Relaxed structures: In3Ga5P8

One point defect at a time was put into In3Ga5P8: P-on-Ga antisite (site 2 of 5); In-on-Ga antisite (site 5 of 5); Ga interstitial. The perfect cell has 48 atoms. Its lattice was held, and the atoms relaxed.

A neutral P-on-Ga antisite (site 2 of 5) in In3Ga5P8 (Cm), 48-atom cell, relaxed in r2SCAN:
48
Lattice="-5.959 -3.4404 -0.0008 0.0002 6.8805 0.0004 1.9837 -1.1482 -26.0799" pbc="T T T"
In -1.99 -1.152 -25.926
In -3.972 2.294 -25.926
In -0.007 2.294 -25.927
P -1.989 -1.155 -23.366
P -3.969 2.296 -23.365
P -0.01 2.296 -23.366
Ga -3.985 -2.289 -22.611
Ga -1.989 1.135 -22.61
Ga 0.006 4.591 -22.609
P -4.091 -2.228 -20.252
P -1.988 1.013 -20.251
P 0.112 4.651 -20.25
P -1.986 3.439 -19.67
Ga -3.975 -0.001 -19.529
Ga -0.002 -0.001 -19.528
P -1.986 3.438 -17.352
P -3.973 -0.002 -17.188
P -0.001 -0.001 -17.188
Ga -1.987 -1.146 -16.501
Ga -3.974 2.291 -16.501
Ga 0.001 2.291 -16.5
P -1.987 -1.17 -14.144
P -3.954 2.303 -14.144
P -0.02 2.303 -14.143
In -3.986 -2.288 -13.156
In -1.987 1.131 -13.156
In 0.012 4.593 -13.156
P -3.978 -2.292 -10.599
P -1.987 1.141 -10.599
P 0.004 4.589 -10.598
Ga -3.973 -0.001 -9.838
Ga -0.001 -0.001 -9.838
Ga -1.987 3.44 -9.85
P -3.974 -0.001 -7.484
P 0 0 -7.484
P -1.988 3.44 -7.493
In -1.987 -1.149 -6.501
In -3.972 2.293 -6.501
In -0.003 2.294 -6.5
P -1.986 -1.147 -3.943
P -3.973 2.292 -3.943
P -0.002 2.294 -3.943
Ga -3.974 -2.294 -3.192
Ga -1.987 1.146 -3.184
Ga 0 4.587 -3.184
P -3.974 -2.293 -0.839
P -1.987 1.147 -0.828
P 0 4.587 -0.828

A neutral P-on-Ga antisite (site 2 of 5) in In3Ga5P8 (Cm), 48-atom cell, relaxed in PBEsol:
48
Lattice="-5.9383 -3.4285 -0.0005 0.0003 6.8565 0.0002 1.9778 -1.1435 -25.9746" pbc="T T T"
In -1.981 -1.147 -25.821
In -3.958 2.286 -25.82
In -0.005 2.286 -25.822
P -1.981 -1.148 -23.271
P -3.957 2.287 -23.27
P -0.006 2.287 -23.271
Ga -3.966 -2.283 -22.525
Ga -1.981 1.136 -22.525
Ga 0.003 4.573 -22.524
P -4.054 -2.232 -20.167
P -1.98 1.034 -20.165
P 0.092 4.624 -20.165
P -1.979 3.427 -19.596
Ga -3.96 -0.001 -19.443
Ga -0.001 0 -19.442
P -1.979 3.427 -17.289
P -3.959 -0.001 -17.112
P 0 -0.001 -17.111
Ga -1.979 -1.146 -16.436
Ga -3.956 2.286 -16.437
Ga -0.002 2.286 -16.436
P -1.98 -1.167 -14.086
P -3.938 2.297 -14.086
P -0.022 2.297 -14.086
In -3.974 -2.278 -13.1
In -1.98 1.126 -13.1
In 0.014 4.579 -13.1
P -3.964 -2.283 -10.556
P -1.98 1.137 -10.556
P 0.004 4.574 -10.556
Ga -3.959 0 -9.802
Ga 0 0 -9.801
Ga -1.98 3.428 -9.816
P -3.96 -0.001 -7.452
P 0 0 -7.452
P -1.98 3.428 -7.463
In -1.98 -1.145 -6.473
In -3.957 2.286 -6.473
In -0.003 2.287 -6.473
P -1.979 -1.143 -3.927
P -3.958 2.284 -3.927
P -0.002 2.286 -3.927
Ga -3.96 -2.286 -3.183
Ga -1.98 1.142 -3.177
Ga 0 4.571 -3.177
P -3.96 -2.286 -0.831
P -1.98 1.142 -0.824
P 0 4.571 -0.824

A neutral In-on-Ga antisite (site 5 of 5) in In3Ga5P8 (Cm), 48-atom cell, relaxed in r2SCAN:
48
Lattice="-5.959 -3.4404 -0.0008 0.0002 6.8805 0.0004 1.9837 -1.1482 -26.0799" pbc="T T T"
In -3.975 -4.556 -25.92
In -1.961 -1.165 -25.92
In -0.031 2.276 -25.92
P -1.98 -1.153 -23.375
P -3.975 2.303 -23.375
P -0.011 2.287 -23.375
Ga -3.975 -2.291 -22.635
Ga -1.991 1.144 -22.635
Ga 0.001 4.584 -22.635
P -3.975 -2.291 -20.279
P -1.991 1.144 -20.278
P 0.001 4.584 -20.278
Ga -3.975 -0.001 -19.536
Ga -0.002 -0.001 -19.543
Ga -1.988 3.439 -19.543
P -3.975 -0.001 -17.181
P -0.002 -0.002 -17.186
P -1.987 3.44 -17.186
Ga -1.988 -1.148 -16.448
Ga -3.973 2.294 -16.448
Ga -0.002 2.291 -16.448
P -1.99 -1.147 -14.104
P -3.972 2.294 -14.104
P -0.001 2.29 -14.104
In -3.974 -2.294 -13.134
In -1.988 1.146 -13.134
In -0.001 4.586 -13.145
P -3.974 -2.294 -10.589
P -1.987 1.146 -10.588
P -0.001 4.586 -10.603
Ga -3.979 0.002 -9.858
Ga -0.001 -0.006 -9.858
Ga -1.982 3.443 -9.858
P -3.987 0.008 -7.514
P -0.001 -0.017 -7.513
P -1.973 3.448 -7.513
In -2.005 -1.137 -6.548
In -3.955 2.303 -6.548
In -0.001 2.272 -6.547
P -2.096 -1.084 -4.009
P 0 2.168 -4.008
P -3.864 2.356 -4.009
Ga -3.973 -2.294 -3.217
Ga -1.987 1.147 -3.216
In 0 4.587 -3.204
P -3.973 -2.294 -0.86
P -1.986 1.147 -0.86
P 0 4.587 -0.697

A neutral In-on-Ga antisite (site 5 of 5) in In3Ga5P8 (Cm), 48-atom cell, relaxed in PBEsol:
48
Lattice="-5.9383 -3.4285 -0.0005 0.0003 6.8565 0.0002 1.9778 -1.1435 -25.9746" pbc="T T T"
In -3.96 -4.539 -25.815
In -1.953 -1.16 -25.815
In -0.03 2.268 -25.815
P -1.972 -1.148 -23.283
P -3.96 2.295 -23.283
P -0.01 2.28 -23.283
Ga -3.96 -2.282 -22.55
Ga -1.984 1.14 -22.549
Ga 0.002 4.568 -22.55
P -3.96 -2.283 -20.198
P -1.983 1.14 -20.198
P 0.002 4.569 -20.198
Ga -3.96 -0.001 -19.46
Ga -0.001 -0.001 -19.467
Ga -1.98 3.428 -19.467
P -3.961 0 -17.109
P -0.001 -0.001 -17.115
P -1.98 3.428 -17.115
Ga -1.981 -1.143 -16.382
Ga -3.958 2.286 -16.382
Ga -0.001 2.283 -16.382
P -1.982 -1.142 -14.043
P -3.957 2.287 -14.043
P -0.001 2.282 -14.043
In -3.959 -2.286 -13.077
In -1.98 1.142 -13.077
In 0 4.57 -13.09
P 0 4.571 -10.56
P -3.96 -2.286 -10.544
P -1.98 1.142 -10.544
Ga -3.964 0.002 -9.819
Ga -0.001 -0.006 -9.819
Ga -1.975 3.431 -9.819
P -3.974 0.008 -7.48
P 0 -0.017 -7.48
P -1.965 3.436 -7.48
In -1.998 -1.133 -6.518
In -3.941 2.296 -6.519
In 0 2.264 -6.518
P -2.086 -1.082 -3.992
P 0 2.163 -3.992
P -3.853 2.347 -3.992
Ga -3.959 -2.286 -3.205
Ga -1.98 1.143 -3.205
In 0 4.571 -3.193
P -3.959 -2.286 -0.855
P -1.979 1.143 -0.855
P 0 4.571 -0.696

A neutral Ga interstitial in In3Ga5P8 (Cm), 48-atom cell, relaxed in r2SCAN:
49
Lattice="-5.959 -3.4404 -0.0008 0.0002 6.8805 0.0004 1.9837 -1.1482 -26.0799" pbc="T T T"
In -1.977 -1.15 -25.879
In -3.968 2.282 -25.878
In 0.012 2.283 -25.867
P -1.984 -1.15 -23.349
P -3.971 2.289 -23.348
P 0.002 2.29 -23.343
Ga -3.97 -2.298 -22.617
Ga -1.986 1.142 -22.616
Ga 0.002 4.585 -22.616
P -3.971 -2.297 -20.271
P -1.985 1.144 -20.27
P 0.001 4.584 -20.27
Ga -3.972 -0.003 -19.553
Ga 0.001 -0.003 -19.553
Ga -1.985 3.437 -19.552
P -3.974 -0.002 -17.201
P -0.001 -0.001 -17.201
P -1.987 3.439 -17.2
Ga -1.988 -1.148 -16.486
Ga -3.974 2.292 -16.486
Ga -0.001 2.292 -16.485
P -1.989 -1.143 -14.14
P -3.979 2.292 -14.14
P -0.001 2.293 -14.138
In -3.972 -2.295 -13.19
In -1.991 1.151 -13.188
In -0.007 4.586 -13.187
P -3.972 -2.294 -10.643
P -1.995 1.154 -10.641
P -0.011 4.588 -10.64
Ga -3.98 0.002 -9.97
Ga -0.006 0.004 -9.972
Ga -1.995 3.445 -9.925
P -3.977 0.005 -7.598
P -0.008 0.001 -7.601
P -1.992 3.443 -7.51
In -1.993 -1.048 -6.569
In 0.08 2.246 -6.575
In -4.063 2.251 -6.569
Ga -1.976 3.434 -4.843
P -2.005 -1.094 -3.925
P -4.03 2.285 -3.925
P 0.064 2.254 -3.93
Ga -4 -2.279 -3.076
Ga -1.995 1.139 -3.102
Ga 0.002 4.599 -3.102
P -3.959 -2.302 -0.761
P -1.973 1.146 -0.776
P 0.007 4.577 -0.776

A neutral Ga interstitial in In3Ga5P8 (Cm), 48-atom cell, relaxed in PBEsol:
49
Lattice="-5.9383 -3.4285 -0.0005 0.0003 6.8565 0.0002 1.9778 -1.1435 -25.9746" pbc="T T T"
In -1.969 -1.145 -25.767
In -3.953 2.275 -25.767
In 0.012 2.277 -25.753
P -1.977 -1.145 -23.251
P -3.957 2.282 -23.25
P 0.003 2.283 -23.242
Ga -3.955 -2.289 -22.527
Ga -1.979 1.139 -22.526
Ga 0.002 4.571 -22.525
P -3.956 -2.288 -20.186
P -1.978 1.141 -20.184
P 0.002 4.569 -20.184
Ga -3.958 -0.002 -19.478
Ga 0.002 -0.002 -19.478
Ga -1.978 3.426 -19.477
P -3.959 -0.001 -17.13
P 0 -0.001 -17.13
P -1.98 3.427 -17.129
Ga -1.98 -1.143 -16.425
Ga -3.96 2.284 -16.425
Ga 0 2.285 -16.423
P -1.982 -1.139 -14.082
P -3.964 2.284 -14.082
P 0 2.284 -14.08
In -3.957 -2.288 -13.137
In -1.983 1.148 -13.134
In -0.007 4.57 -13.134
P -3.956 -2.288 -10.601
P -1.986 1.151 -10.598
P -0.011 4.571 -10.598
Ga -3.965 0.001 -9.941
Ga -0.005 0.004 -9.941
Ga -1.987 3.432 -9.887
P -3.963 0.004 -7.575
P -0.006 0.001 -7.576
P -1.984 3.43 -7.476
In -1.985 -1.038 -6.539
In -4.052 2.238 -6.539
In 0.086 2.235 -6.543
Ga -1.974 3.425 -4.85
P -1.996 -1.086 -3.908
P 0.062 2.249 -3.912
P -4.017 2.272 -3.907
Ga -3.976 -2.277 -3.065
Ga -1.987 1.145 -3.088
Ga -0.006 4.577 -3.088
P -3.944 -2.294 -0.752
P -1.967 1.143 -0.767
P 0.006 4.561 -0.767
